Relaxed structures: Zn3STe2

A uniaxial stress strained Zn3STe2 along [1-100]. Positive strain is tensile. The atoms and the rest of the lattice relaxed, so that the only stress is the imposed one.

Zn3STe2 (P3m1), relaxed in HSE06 (VASP):
{"group": "P3m1", "cell": {"a": 4.177, "c": 20.551}, "sites": [["S", "1b", "1/3", "2/3", 0.1205], ["S", "1b", "1/3", "2/3", 0.7973], ["Te", "1b", "1/3", "2/3", 0.4574], ["Te", "1c", "2/3", "1/3", 0.2807], ["Te", "1c", "2/3", "1/3", 0.6342], ["Te", "1c", "2/3", "1/3", 0.9574], ["Zn", "1b", "1/3", "2/3", 0.0063], ["Zn", "1b", "1/3", "2/3", 0.3286], ["Zn", "1b", "1/3", "2/3", 0.6831], ["Zn", "1c", "2/3", "1/3", 0.1511], ["Zn", "1c", "2/3", "1/3", 0.5055], ["Zn", "1c", "2/3", "1/3", 0.828]]}

Zn3STe2 (P3m1), -0.5% uniaxial strain along [1-100], relaxed in HSE06 (VASP):
{"group": "Cm", "cell": {"a": 7.198, "b": 4.185, "c": 20.571, "beta": 90.02}, "sites": [["S", "2a", 0.3324, 0, 0.2027], ["S", "2a", 0.3325, 0, 0.8796], ["Te", "2a", 0.1677, 0.5, 0.3659], ["Te", "2a", 0.1678, 0.5, 0.0427], ["Te", "2a", 0.168, 0.5, 0.7194], ["Te", "2a", 0.3326, 0, 0.5427], ["Zn", "2a", 0.1658, 0.5, 0.172], ["Zn", "2a", 0.1659, 0.5, 0.8488], ["Zn", "2a", 0.1669, 0.5, 0.4945], ["Zn", "2a", 0.3333, 0, 0.3168], ["Zn", "2a", 0.3335, 0, 0.9937], ["Zn", "2a", 0.3337, 0, 0.6713]]}

Zn3STe2 (P3m1), -0.5% uniaxial strain along [1-100], relaxed in PBEsol (VASP):
{"group": "Cm", "cell": {"a": 7.11, "b": 4.134, "c": 20.344, "beta": 90.01}, "sites": [["S", "2a", 0.3322, 0, 0.8794], ["S", "2a", 0.3323, 0, 0.2025], ["Te", "2a", 0.1678, 0.5, 0.366], ["Te", "2a", 0.1681, 0.5, 0.7197], ["Te", "2a", 0.1681, 0.5, 0.0428], ["Te", "2a", 0.3324, 0, 0.5429], ["Zn", "2a", 0.1656, 0.5, 0.8491], ["Zn", "2a", 0.1659, 0.5, 0.1721], ["Zn", "2a", 0.1667, 0.5, 0.4943], ["Zn", "2a", 0.3334, 0, 0.3165], ["Zn", "2a", 0.3337, 0, 0.6712], ["Zn", "2a", 0.3337, 0, 0.9935]]}

Zn3STe2 (P3m1), -0.5% uniaxial strain along [1-100], relaxed in r2SCAN (VASP):
{"group": "Cm", "cell": {"a": 7.162, "b": 4.166, "c": 20.468, "beta": 90.01}, "sites": [["S", "2a", 0.3307, 0, 0.203], ["S", "2a", 0.3314, 0, 0.8795], ["Te", "2a", 0.1682, 0.5, 0.3661], ["Te", "2a", 0.1687, 0.5, 0.0425], ["Te", "2a", 0.169, 0.5, 0.7195], ["Te", "2a", 0.3334, 0, 0.5428], ["Zn", "2a", 0.1633, 0.5, 0.1717], ["Zn", "2a", 0.1643, 0.5, 0.8489], ["Zn", "2a", 0.1678, 0.5, 0.4945], ["Zn", "2a", 0.3339, 0, 0.3171], ["Zn", "2a", 0.3345, 0, 0.9933], ["Zn", "2a", 0.3348, 0, 0.6712]]}

Zn3STe2 (P3m1), +0.5% uniaxial strain along [1-100], relaxed in HSE06 (VASP):
{"group": "Cm", "cell": {"a": 7.27, "b": 4.169, "c": 20.534, "beta": 90.01}, "sites": [["S", "2a", 0.1658, 0.5, 0.2026], ["S", "2a", 0.166, 0.5, 0.8795], ["Te", "2a", 0.1659, 0.5, 0.5425], ["Te", "2a", 0.3342, 0, 0.3658], ["Te", "2a", 0.3345, 0, 0.0425], ["Te", "2a", 0.3346, 0, 0.7193], ["Zn", "2a", 0.1666, 0.5, 0.3169], ["Zn", "2a", 0.1668, 0.5, 0.9938], ["Zn", "2a", 0.1669, 0.5, 0.6715], ["Zn", "2a", 0.3325, 0, 0.1721], ["Zn", "2a", 0.3326, 0, 0.8489], ["Zn", "2a", 0.3335, 0, 0.4946]]}

Zn3STe2 (P3m1), +0.5% uniaxial strain along [1-100], relaxed in PBEsol (VASP):
{"group": "Cm", "cell": {"a": 7.181, "b": 4.118, "c": 20.308, "beta": 90.01}, "sites": [["S", "2a", 0.1654, 0.5, 0.8793], ["S", "2a", 0.1657, 0.5, 0.2024], ["Te", "2a", 0.1658, 0.5, 0.5427], ["Te", "2a", 0.3345, 0, 0.3659], ["Te", "2a", 0.3346, 0, 0.7195], ["Te", "2a", 0.3348, 0, 0.0427], ["Zn", "2a", 0.1669, 0.5, 0.3167], ["Zn", "2a", 0.167, 0.5, 0.6713], ["Zn", "2a", 0.1672, 0.5, 0.9936], ["Zn", "2a", 0.3321, 0, 0.8492], ["Zn", "2a", 0.3325, 0, 0.1722], ["Zn", "2a", 0.3334, 0, 0.4945]]}

Zn3STe2 (P3m1), +0.5% uniaxial strain along [1-100], relaxed in r2SCAN (VASP):
{"group": "Cm", "cell": {"a": 7.234, "b": 4.146, "c": 20.441, "beta": 90.01}, "sites": [["S", "2a", 0.165, 0.5, 0.2029], ["S", "2a", 0.1662, 0.5, 0.8794], ["Te", "2a", 0.1664, 0.5, 0.5426], ["Te", "2a", 0.3341, 0, 0.366], ["Te", "2a", 0.3345, 0, 0.0424], ["Te", "2a", 0.3349, 0, 0.7193], ["Zn", "2a", 0.1664, 0.5, 0.3172], ["Zn", "2a", 0.1669, 0.5, 0.9934], ["Zn", "2a", 0.1671, 0.5, 0.6713], ["Zn", "2a", 0.3313, 0, 0.1718], ["Zn", "2a", 0.333, 0, 0.8489], ["Zn", "2a", 0.3342, 0, 0.4947]]}

Zn3STe2 (P3m1), +1% uniaxial strain along [1-100], relaxed in HSE06 (VASP):
{"group": "Cm", "cell": {"a": 7.307, "b": 4.161, "c": 20.514, "beta": 90.02}, "sites": [["S", "2a", 0.1648, 0.5, 0.2026], ["S", "2a", 0.1653, 0.5, 0.8794], ["Te", "2a", 0.1653, 0.5, 0.5425], ["Te", "2a", 0.3352, 0, 0.3657], ["Te", "2a", 0.3356, 0, 0.0425], ["Te", "2a", 0.3359, 0, 0.7192], ["Zn", "2a", 0.1666, 0.5, 0.317], ["Zn", "2a", 0.1671, 0.5, 0.9939], ["Zn", "2a", 0.1674, 0.5, 0.6716], ["Zn", "2a", 0.3313, 0, 0.1721], ["Zn", "2a", 0.3318, 0, 0.8489], ["Zn", "2a", 0.3338, 0, 0.4947]]}

Zn3STe2 (P3m1), +1% uniaxial strain along [1-100], relaxed in PBEsol (VASP):
{"group": "Cm", "cell": {"a": 7.217, "b": 4.11, "c": 20.289, "beta": 90.03}, "sites": [["S", "2a", 0.1644, 0.5, 0.8793], ["S", "2a", 0.1648, 0.5, 0.2023], ["Te", "2a", 0.165, 0.5, 0.5426], ["Te", "2a", 0.3357, 0, 0.3658], ["Te", "2a", 0.3359, 0, 0.7195], ["Te", "2a", 0.3362, 0, 0.0426], ["Zn", "2a", 0.1671, 0.5, 0.3167], ["Zn", "2a", 0.1673, 0.5, 0.6714], ["Zn", "2a", 0.1676, 0.5, 0.9937], ["Zn", "2a", 0.331, 0, 0.8492], ["Zn", "2a", 0.3316, 0, 0.1722], ["Zn", "2a", 0.3335, 0, 0.4946]]}

Zn3STe2 (P3m1), +1% uniaxial strain along [1-100], relaxed in r2SCAN (VASP):
{"group": "Cm", "cell": {"a": 7.27, "b": 4.138, "c": 20.423, "beta": 90.02}, "sites": [["S", "2a", 0.1638, 0.5, 0.2029], ["S", "2a", 0.165, 0.5, 0.8793], ["Te", "2a", 0.1659, 0.5, 0.5426], ["Te", "2a", 0.3348, 0, 0.366], ["Te", "2a", 0.3361, 0, 0.0423], ["Te", "2a", 0.3366, 0, 0.7192], ["Zn", "2a", 0.1661, 0.5, 0.3173], ["Zn", "2a", 0.1676, 0.5, 0.9934], ["Zn", "2a", 0.168, 0.5, 0.6714], ["Zn", "2a", 0.33, 0, 0.1719], ["Zn", "2a", 0.3316, 0, 0.8488], ["Zn", "2a", 0.3345, 0, 0.4949]]}

Zn3STe2 (P3m1), +1% uniaxial strain along [1-100], other dimensions held, relaxed in HSE06 (VASP):
{"group": "Cm", "cell": {"a": 7.307, "b": 4.177, "c": 20.552, "beta": 90.0}, "sites": [["S", "2a", 0.1653, 0.5, 0.2027], ["S", "2a", 0.1657, 0.5, 0.8795], ["Te", "2a", 0.1657, 0.5, 0.5424], ["Te", "2a", 0.3346, 0, 0.3657], ["Te", "2a", 0.335, 0, 0.0424], ["Te", "2a", 0.3352, 0, 0.7191], ["Zn", "2a", 0.1666, 0.5, 0.317], ["Zn", "2a", 0.167, 0.5, 0.9939], ["Zn", "2a", 0.1672, 0.5, 0.6716], ["Zn", "2a", 0.3317, 0, 0.1721], ["Zn", "2a", 0.3323, 0, 0.8489], ["Zn", "2a", 0.3337, 0, 0.4947]]}

Zn3STe2 (P3m1), +1% uniaxial strain along [1-100], other dimensions held, relaxed in PBEsol (VASP):
{"group": "Cm", "cell": {"a": 7.217, "b": 4.126, "c": 20.326, "beta": 90.0}, "sites": [["S", "2a", 0.1651, 0.5, 0.8793], ["S", "2a", 0.1654, 0.5, 0.2024], ["Te", "2a", 0.1654, 0.5, 0.5426], ["Te", "2a", 0.3349, 0, 0.3658], ["Te", "2a", 0.3351, 0, 0.7194], ["Te", "2a", 0.3353, 0, 0.0426], ["Zn", "2a", 0.1669, 0.5, 0.3168], ["Zn", "2a", 0.1671, 0.5, 0.6714], ["Zn", "2a", 0.1673, 0.5, 0.9937], ["Zn", "2a", 0.3317, 0, 0.8492], ["Zn", "2a", 0.3322, 0, 0.1722], ["Zn", "2a", 0.3335, 0, 0.4946]]}

Zn3STe2 (P3m1), +1% uniaxial strain along [1-100], other dimensions held, relaxed in r2SCAN (VASP):
{"group": "Cm", "cell": {"a": 7.27, "b": 4.156, "c": 20.45, "beta": 90.0}, "sites": [["S", "2a", 0.1634, 0.5, 0.2029], ["S", "2a", 0.1659, 0.5, 0.8793], ["Te", "2a", 0.1667, 0.5, 0.5426], ["Te", "2a", 0.3331, 0, 0.366], ["Te", "2a", 0.3361, 0, 0.0423], ["Te", "2a", 0.3362, 0, 0.7191], ["Zn", "2a", 0.1649, 0.5, 0.3173], ["Zn", "2a", 0.1683, 0.5, 0.6714], ["Zn", "2a", 0.1685, 0.5, 0.9935], ["Zn", "2a", 0.3295, 0, 0.1719], ["Zn", "2a", 0.3324, 0, 0.8488], ["Zn", "2a", 0.3349, 0, 0.4949]]}
